Tetragonal Mn2Rh3Ni3 from first principles

This crystal was built from Mn2Pd3Ni3 (P-4m2; itself made from Ni3Fe by substitution) by replacing Pd by Rh.

How was it computed?
Structure relaxed by PBE in the program VASP. Relaxed separately: the machine-learned potential MACE-MPA-0.

Computing times, on virtual CPUs of a shared server
Method | k-points | One run
PBE (VASP) | 10×10×5 | 4.4 min on 2 CPUs
MACE-MPA-0 | n/a | under 1 s on 1 CPU
One run is the wall time to compute the 8-atom cell from scratch, at fixed geometry with those k-points, plus any analysis of its bands, orbitals and charges, which differs between methods.

The density of states is a broadened average over interpolated bands, and can be 20% or more from the value at the Fermi level itself. The formation energy's elemental references include antiferromagnetic fcc Mn. Bulk Mn2Rh3Ni3 was computed with parallel spins. At its relaxed geometry under PBE, one antiparallel start ends about 120 meV per magnetic atom higher, and no other order was tried.

Where are the atoms?
{"space_group": "P-4m2 (No. 115)", "abc_angstrom": [3.682, 3.682, 7.393], "angles": [90, 90, 90], "sites": [["Mn", "1a", 0, 0, 0], ["Mn", "1d", 0, 0, 0.5], ["Ni", "2g", 0, 0.5, 0.2578], ["Ni", "1c", 0.5, 0.5, 0.5], ["Rh", "1b", 0.5, 0.5, 0], ["Rh", "2g", 0.5, 0, 0.2572]]}

What does the calculation predict?
Property | PBE | MACE-MPA-0
Formation energy (eV/atom) | −0.116 | −0.132
Spin moment per atom (μB) | 0.82 | n/a
Volume per atom (Å³) | 12.53 | 12.87
Bulk modulus (GPa) | n/a | 194
Density of states at E_F (states/eV per atom) | 1.32 | n/a

It has no band gap in PBE, and the states at the Fermi level are mainly Rh d and Ni d. Local-orbital LDA in the program SIESTA disagrees on the volume per atom, giving 11.58 Å³.

What is known of its stability?
At 0 K, MACE-MPA-0 finds no imaginary vibration in a supercell of 32 atoms.